Computed properties of V2CrIr2CuGa2 (P-4m2)

V2CrIr2CuGa2 was modelled from Ti2CrIr2CuGa2 (P-4m2) by replacing Ti by V.

How was it computed?
PBEsol: plane-wave DFT (GPAW), gave the structure
MACE-MPA-0: machine-learned potential, relaxed for itself
r2SCAN: meta-GGA DFT (VASP), at the PBEsol geometry
v2-sregTM: meta-GGA DFT (VASP), at the PBEsol geometry

Computing times, on virtual CPUs of a shared Intel Xeon server
Method | k-points | One run
PBEsol (GPAW) | 9×9×6 | 76 s on 4 CPUs
r2SCAN (VASP) | 9×9×6 | not given
v2-sregTM (VASP) | 9×9×6 | not given
MACE-MPA-0 | n/a | under 1 s on 1 CPU
PBEsol+DMFT (w2dynamics) | 10×10×8 | not given
One run is the wall time to compute the 8-atom cell from scratch, at fixed geometry with those k-points, plus any analysis of its bands, orbitals and charges, which differs between methods. DMFT's k-points and times are for primitive cells, which can have fewer atoms, and one run covers its bands and all the iterations of its loop.

The properties listed below are for a state with no moment on Cr. v2-sregTM is a simplified and regularised form of Tao and Mo's meta-GGA. The density of states is a broadened average over interpolated bands, and can be 20% or more from the value at the Fermi level itself.

Where are the atoms?
data_V2CrIr2CuGa2
_symmetry_space_group_name_H-M 'P-4m2'
_symmetry_Int_Tables_number 115
_cell_length_a 4.173
_cell_length_b 4.173
_cell_length_c 6.03
_cell_angle_alpha 90
_cell_angle_beta 90
_cell_angle_gamma 90
loop_
_atom_site_label
_atom_site_fract_x
_atom_site_fract_y
_atom_site_fract_z
V1 0.5 0 0.2331
Cr1 0 0 0
Cu1 0.5 0.5 0.5
Ga1 0 0.5 0.2569
Ir1 0.5 0.5 0
Ir2 0 0 0.5

What does the calculation predict?
Formation energy (eV/atom): MACE-MPA-0 gives −0.295
Volume per atom (Å³): PBEsol gives 13.12, MACE-MPA-0 gives 13.52
Bulk modulus (GPa): MACE-MPA-0 gives 186
Density of states at E_F (states/eV per atom): PBEsol gives 0.55, r2SCAN gives 0.42, v2-sregTM gives 0.47

It has no band gap in PBEsol, and the states at the Fermi level are mainly V d and Cr d. Dynamical mean-field theory (PBEsol+DMFT in w2dynamics; U = 4.5 eV and J = 0.7 eV on Cr d; U = 4.9 eV and J = 0.64 eV on V d) describes the paramagnet at 600 K. Such results depend on U and J. The paramagnet is a Fermi liquid. It has a mass enhancement of 1.3 and no large unscreened d moment.

What is known of its stability?
At 0 K, MACE-MPA-0 finds it unstable, with imaginary vibration in a supercell of 64 atoms (down to 49i cm⁻¹).